Relaxed structures: VCo3

In VCo3, one Co atom in 24 was replaced by Nb or W. All runs used one cell of 32 atoms, in which the atoms and the lattice relaxed.

VCo3 (Pm-3m), relaxed in N12 (VASP):
{"group": "Pm-3m", "cell": {"a": 3.471}, "sites": [["Co", "3c", 0, 0.5, 0.5], ["V", "1a", 0, 0, 0]]}

VCo3 (Pm-3m), relaxed in HSE03 (our DFT code):
{"group": "Pm-3m", "cell": {"a": 3.461}, "sites": [["Co", "3c", 0, 0.5, 0.5], ["V", "1a", 0, 0, 0]]}

Nb substituting for Co in VCo3 (Pm-3m), 1 in 24, relaxed in r2SCAN (our DFT code):
{"group": "P4/mmm", "cell": {"a": 7.038, "c": 6.972}, "sites": [["Co", "1b", 0, 0, 0.5], ["Co", "1c", 0.5, 0.5, 0], ["Co", "1d", 0.5, 0.5, 0.5], ["Co", "2e", 0, 0.5, 0.5], ["Co", "2f", 0, 0.5, 0], ["Co", "8s", 0, 0.2571, 0.2544], ["Co", "8t", 0.2505, 0.5, 0.253], ["Nb", "1a", 0, 0, 0], ["V", "4j", 0.2636, 0.2636, 0], ["V", "4k", 0.2484, 0.2484, 0.5]]}

Nb substituting for Co in VCo3 (Pm-3m), 1 in 24, relaxed in PBEsol (our DFT code):
{"group": "P4/mmm", "cell": {"a": 7.014, "c": 6.951}, "sites": [["Co", "1b", 0, 0, 0.5], ["Co", "1c", 0.5, 0.5, 0], ["Co", "1d", 0.5, 0.5, 0.5], ["Co", "2e", 0, 0.5, 0.5], ["Co", "2f", 0, 0.5, 0], ["Co", "8s", 0, 0.2569, 0.2541], ["Co", "8t", 0.2504, 0.5, 0.2527], ["Nb", "1a", 0, 0, 0], ["V", "4j", 0.2634, 0.2634, 0], ["V", "4k", 0.2484, 0.2484, 0.5]]}

Nb substituting for Co in VCo3 (Pm-3m), 1 in 24, relaxed in N12 (VASP):
{"group": "P4/mmm", "cell": {"a": 7.028, "c": 6.954}, "sites": [["Co", "1b", 0, 0, 0.5], ["Co", "1c", 0.5, 0.5, 0], ["Co", "1d", 0.5, 0.5, 0.5], ["Co", "2e", 0, 0.5, 0.5], ["Co", "2f", 0, 0.5, 0], ["Co", "8s", 0, 0.2569, 0.2536], ["Co", "8t", 0.2505, 0.5, 0.2533], ["Nb", "1a", 0, 0, 0], ["V", "4j", 0.2645, 0.2645, 0], ["V", "4k", 0.2482, 0.2482, 0.5]]}

Nb substituting for Co in VCo3 (Pm-3m), 1 in 24, relaxed in HSE06 (our DFT code):
{"group": "P4/mmm", "cell": {"a": 6.993, "c": 6.953}, "sites": [["Co", "1b", 0, 0, 0.5], ["Co", "1c", 0.5, 0.5, 0], ["Co", "1d", 0.5, 0.5, 0.5], ["Co", "2e", 0, 0.5, 0.5], ["Co", "2f", 0, 0.5, 0], ["Co", "8s", 0, 0.2569, 0.2556], ["Co", "8t", 0.2511, 0.5, 0.2529], ["Nb", "1a", 0, 0, 0], ["V", "4j", 0.2623, 0.2623, 0], ["V", "4k", 0.2486, 0.2486, 0.5]]}

Nb substituting for Co in VCo3 (Pm-3m), 1 in 24, relaxed in HSE03 (our DFT code):
{"group": "P4/mmm", "cell": {"a": 6.999, "c": 6.957}, "sites": [["Co", "1b", 0, 0, 0.5], ["Co", "1c", 0.5, 0.5, 0], ["Co", "1d", 0.5, 0.5, 0.5], ["Co", "2e", 0, 0.5, 0.5], ["Co", "2f", 0, 0.5, 0], ["Co", "8s", 0, 0.2568, 0.2553], ["Co", "8t", 0.251, 0.5, 0.2531], ["Nb", "1a", 0, 0, 0], ["V", "4j", 0.2626, 0.2626, 0], ["V", "4k", 0.2485, 0.2485, 0.5]]}

W substituting for Co in VCo3 (Pm-3m), 1 in 24, relaxed in r2SCAN (our DFT code):
{"group": "P4/mmm", "cell": {"a": 7.019, "c": 6.97}, "sites": [["Co", "1b", 0, 0, 0.5], ["Co", "1c", 0.5, 0.5, 0], ["Co", "1d", 0.5, 0.5, 0.5], ["Co", "2e", 0, 0.5, 0.5], ["Co", "2f", 0, 0.5, 0], ["Co", "8s", 0, 0.2554, 0.2528], ["Co", "8t", 0.2503, 0.5, 0.2526], ["V", "4j", 0.2602, 0.2602, 0], ["V", "4k", 0.2491, 0.2491, 0.5], ["W", "1a", 0, 0, 0]]}

W substituting for Co in VCo3 (Pm-3m), 1 in 24, relaxed in PBEsol (our DFT code):
{"group": "P4/mmm", "cell": {"a": 6.996, "c": 6.953}, "sites": [["Co", "1b", 0, 0, 0.5], ["Co", "1c", 0.5, 0.5, 0], ["Co", "1d", 0.5, 0.5, 0.5], ["Co", "2e", 0, 0.5, 0.5], ["Co", "2f", 0, 0.5, 0], ["Co", "8s", 0, 0.2553, 0.2527], ["Co", "8t", 0.2503, 0.5, 0.2524], ["V", "4j", 0.2601, 0.2601, 0], ["V", "4k", 0.2491, 0.2491, 0.5], ["W", "1a", 0, 0, 0]]}

W substituting for Co in VCo3 (Pm-3m), 1 in 24, relaxed in N12 (VASP):
{"group": "P4/mmm", "cell": {"a": 7.008, "c": 6.959}, "sites": [["Co", "1b", 0, 0, 0.5], ["Co", "1c", 0.5, 0.5, 0], ["Co", "1d", 0.5, 0.5, 0.5], ["Co", "2e", 0, 0.5, 0.5], ["Co", "2f", 0, 0.5, 0], ["Co", "8s", 0, 0.2552, 0.2523], ["Co", "8t", 0.2504, 0.5, 0.253], ["V", "4j", 0.261, 0.261, 0], ["V", "4k", 0.249, 0.249, 0.5], ["W", "1a", 0, 0, 0]]}

W substituting for Co in VCo3 (Pm-3m), 1 in 24, relaxed in HSE06 (our DFT code):
{"group": "P4/mmm", "cell": {"a": 6.979, "c": 6.938}, "sites": [["Co", "1b", 0, 0, 0.5], ["Co", "1c", 0.5, 0.5, 0], ["Co", "1d", 0.5, 0.5, 0.5], ["Co", "2e", 0, 0.5, 0.5], ["Co", "2f", 0, 0.5, 0], ["Co", "8s", 0, 0.2551, 0.2529], ["Co", "8t", 0.2507, 0.5, 0.253], ["V", "4j", 0.2608, 0.2608, 0], ["V", "4k", 0.2486, 0.2486, 0.5], ["W", "1a", 0, 0, 0]]}

W substituting for Co in VCo3 (Pm-3m), 1 in 24, relaxed in HSE03 (our DFT code):
{"group": "P4/mmm", "cell": {"a": 6.984, "c": 6.944}, "sites": [["Co", "1b", 0, 0, 0.5], ["Co", "1c", 0.5, 0.5, 0], ["Co", "1d", 0.5, 0.5, 0.5], ["Co", "2e", 0, 0.5, 0.5], ["Co", "2f", 0, 0.5, 0], ["Co", "8s", 0, 0.2551, 0.2529], ["Co", "8t", 0.2506, 0.5, 0.253], ["V", "4j", 0.2606, 0.2606, 0], ["V", "4k", 0.2487, 0.2487, 0.5], ["W", "1a", 0, 0, 0]]}
